Relaxed structures: CaLa2InO

In CaLa2InO, one In atom in 6 was replaced by Al, Fe or Pb. All runs used one cell of 30 atoms, in which the atoms and the lattice relaxed.

CaLa2InO (P2/m), relaxed in PBEsol:
{"group": "P2/m", "cell": {"a": 4.847, "b": 5.013, "c": 5.013, "beta": 90.01}, "sites": [["Ca", "1a", 0, 0, 0], ["In", "1f", 0, 0.5, 0.5], ["La", "1e", 0.5, 0.5, 0], ["La", "1g", 0.5, 0, 0.5], ["O", "1d", 0.5, 0, 0]]}

CaLa2InO (P2/m), relaxed in r2SCAN:
{"group": "P2/m", "cell": {"a": 4.898, "b": 5.086, "c": 5.087, "beta": 90.03}, "sites": [["Ca", "1a", 0, 0, 0], ["In", "1f", 0, 0.5, 0.5], ["La", "1e", 0.5, 0.5, 0], ["La", "1g", 0.5, 0, 0.5], ["O", "1d", 0.5, 0, 0]]}

CaLa2InO (P2/m), relaxed in HSE06:
{"group": "P2/m", "cell": {"a": 4.898, "b": 5.087, "c": 5.088, "beta": 90.04}, "sites": [["Ca", "1a", 0, 0, 0], ["In", "1f", 0, 0.5, 0.5], ["La", "1e", 0.5, 0.5, 0], ["La", "1g", 0.5, 0, 0.5], ["O", "1d", 0.5, 0, 0]]}

Al substituting for In in CaLa2InO (P2/m), 1 in 6, relaxed in PBEsol:
{"group": "C2/m", "cell": {"a": 13.918, "b": 10.021, "c": 10.879, "beta": 106.53}, "sites": [["Al", "2d", 0, 0.5, 0.5], ["Ca", "4g", 0, 0.2518, 0], ["Ca", "8j", 0.1678, 0.2483, 0.6671], ["In", "2c", 0, 0, 0.5], ["In", "4i", 0.1661, 0, 0.167], ["In", "4i", 0.1663, 0.5, 0.166], ["La", "4e", 0.25, 0.25, 0], ["La", "4i", 0.0829, 0, 0.8339], ["La", "4i", 0.0833, 0.5, 0.8294], ["La", "4i", 0.2477, 0.5, 0.5011], ["La", "8j", 0.082, 0.2521, 0.3356], ["O", "4f", 0.25, 0.25, 0.5], ["O", "8j", 0.0836, 0.2501, 0.833]]}

Al substituting for In in CaLa2InO (P2/m), 1 in 6, relaxed in r2SCAN:
{"group": "C2/m", "cell": {"a": 14.095, "b": 10.169, "c": 10.997, "beta": 106.27}, "sites": [["Al", "2d", 0, 0.5, 0.5], ["Ca", "4g", 0, 0.2527, 0], ["Ca", "8j", 0.1683, 0.2471, 0.6675], ["In", "2c", 0, 0, 0.5], ["In", "4i", 0.1659, 0, 0.1669], ["In", "4i", 0.1662, 0.5, 0.166], ["La", "4e", 0.25, 0.25, 0], ["La", "4i", 0.0826, 0, 0.8343], ["La", "4i", 0.0836, 0.5, 0.8281], ["La", "4i", 0.247, 0.5, 0.502], ["La", "8j", 0.0816, 0.2525, 0.3363], ["O", "4f", 0.25, 0.25, 0.5], ["O", "8j", 0.0837, 0.2501, 0.8331]]}

Al substituting for In in CaLa2InO (P2/m), 1 in 6, relaxed in HSE06:
{"group": "C2/m", "cell": {"a": 14.096, "b": 10.169, "c": 10.997, "beta": 106.27}, "sites": [["Al", "2d", 0, 0.5, 0.5], ["Ca", "4g", 0, 0.2526, 0], ["Ca", "8j", 0.1684, 0.2472, 0.6675], ["In", "2c", 0, 0, 0.5], ["In", "4i", 0.1659, 0, 0.1669], ["In", "4i", 0.1662, 0.5, 0.166], ["La", "4e", 0.25, 0.25, 0], ["La", "4i", 0.0826, 0, 0.8342], ["La", "4i", 0.0837, 0.5, 0.8284], ["La", "4i", 0.2473, 0.5, 0.5021], ["La", "8j", 0.0816, 0.2521, 0.3362], ["O", "4f", 0.25, 0.25, 0.5], ["O", "8j", 0.0837, 0.2502, 0.833]]}

Fe substituting for In in CaLa2InO (P2/m), 1 in 6, spin-polarized, relaxed in PBEsol:
{"group": "C2/m", "cell": {"a": 13.876, "b": 10.03, "c": 10.776, "beta": 105.67}, "sites": [["Ca", "4g", 0, 0.268, 0], ["Ca", "8j", 0.1735, 0.23, 0.6698], ["Fe", "2d", 0, 0.5, 0.5], ["In", "2c", 0, 0, 0.5], ["In", "4i", 0.1639, 0, 0.1658], ["In", "4i", 0.1644, 0.5, 0.1643], ["La", "4e", 0.25, 0.25, 0], ["La", "4i", 0.0789, 0, 0.84], ["La", "4i", 0.0853, 0.5, 0.8074], ["La", "4i", 0.2356, 0.5, 0.5108], ["La", "8j", 0.078, 0.2552, 0.3414], ["O", "4f", 0.25, 0.25, 0.5], ["O", "8j", 0.0847, 0.2502, 0.832]]}

Fe substituting for In in CaLa2InO (P2/m), 1 in 6, spin-polarized, relaxed in r2SCAN:
{"group": "C2/m", "cell": {"a": 14.071, "b": 10.181, "c": 10.953, "beta": 105.74}, "sites": [["Ca", "4g", 0, 0.2675, 0], ["Ca", "8j", 0.171, 0.2315, 0.6685], ["Fe", "2d", 0, 0.5, 0.5], ["In", "2c", 0, 0, 0.5], ["In", "4i", 0.1647, 0, 0.1654], ["In", "4i", 0.1648, 0.5, 0.1649], ["La", "4e", 0.25, 0.25, 0], ["La", "4i", 0.0791, 0, 0.8411], ["La", "4i", 0.0849, 0.5, 0.8104], ["La", "4i", 0.2357, 0.5, 0.5096], ["La", "8j", 0.0802, 0.2515, 0.3386], ["O", "4f", 0.25, 0.25, 0.5], ["O", "8j", 0.0844, 0.2499, 0.833]]}

Fe substituting for In in CaLa2InO (P2/m), 1 in 6, spin-polarized, relaxed in HSE06 (doubtful):
{"group": "C2/m", "cell": {"a": 14.08, "b": 10.201, "c": 10.971, "beta": 105.8}, "sites": [["Ca", "4g", 0, 0.2601, 0], ["Ca", "8j", 0.1728, 0.2378, 0.6702], ["Fe", "2d", 0, 0.5, 0.5], ["In", "2c", 0, 0, 0.5], ["In", "4i", 0.1642, 0, 0.1654], ["In", "4i", 0.1648, 0.5, 0.1655], ["La", "4e", 0.25, 0.25, 0], ["La", "4i", 0.0804, 0, 0.8371], ["La", "4i", 0.0857, 0.5, 0.8202], ["La", "4i", 0.2424, 0.5, 0.5075], ["La", "8j", 0.0789, 0.2543, 0.3398], ["O", "4f", 0.25, 0.25, 0.5], ["O", "8j", 0.0846, 0.2497, 0.8339]]}

Pb substituting for In in CaLa2InO (P2/m), 1 in 6, relaxed in PBEsol:
{"group": "C2/m", "cell": {"a": 13.948, "b": 10.021, "c": 10.917, "beta": 106.76}, "sites": [["Ca", "4g", 0, 0.2492, 0], ["Ca", "8j", 0.1667, 0.2498, 0.6668], ["In", "2c", 0, 0, 0.5], ["In", "4i", 0.1668, 0.5, 0.1666], ["In", "4i", 0.1671, 0, 0.1672], ["La", "4e", 0.25, 0.25, 0], ["La", "4i", 0.0832, 0.5, 0.8346], ["La", "4i", 0.0836, 0, 0.8334], ["La", "4i", 0.2495, 0, 0.5003], ["La", "8j", 0.0837, 0.2494, 0.3329], ["O", "4f", 0.25, 0.25, 0.5], ["O", "8j", 0.0833, 0.2499, 0.8332], ["Pb", "2d", 0, 0.5, 0.5]]}

Pb substituting for In in CaLa2InO (P2/m), 1 in 6, relaxed in r2SCAN:
{"group": "C2/m", "cell": {"a": 14.124, "b": 10.17, "c": 11.034, "beta": 106.5}, "sites": [["Ca", "4g", 0, 0.2494, 0], ["Ca", "8j", 0.167, 0.2495, 0.6671], ["In", "2c", 0, 0, 0.5], ["In", "4i", 0.1668, 0.5, 0.1666], ["In", "4i", 0.1671, 0, 0.1671], ["La", "4e", 0.25, 0.25, 0], ["La", "4i", 0.0833, 0.5, 0.8347], ["La", "4i", 0.0834, 0, 0.8334], ["La", "4i", 0.2493, 0, 0.5001], ["La", "8j", 0.0837, 0.2493, 0.3329], ["O", "4f", 0.25, 0.25, 0.5], ["O", "8j", 0.0833, 0.25, 0.8331], ["Pb", "2d", 0, 0.5, 0.5]]}

Pb substituting for In in CaLa2InO (P2/m), 1 in 6, relaxed in HSE06:
{"group": "C2/m", "cell": {"a": 14.121, "b": 10.175, "c": 11.026, "beta": 106.41}, "sites": [["Ca", "4g", 0, 0.25, 0], ["Ca", "8j", 0.1674, 0.2488, 0.6674], ["In", "2c", 0, 0, 0.5], ["In", "4i", 0.1667, 0.5, 0.1665], ["In", "4i", 0.167, 0, 0.1671], ["La", "4e", 0.25, 0.25, 0], ["La", "4i", 0.0832, 0, 0.8336], ["La", "4i", 0.0835, 0.5, 0.834], ["La", "4i", 0.2496, 0, 0.4996], ["La", "8j", 0.0834, 0.2494, 0.3333], ["O", "4f", 0.25, 0.25, 0.5], ["O", "8j", 0.0834, 0.2499, 0.833], ["Pb", "2d", 0, 0.5, 0.5]]}
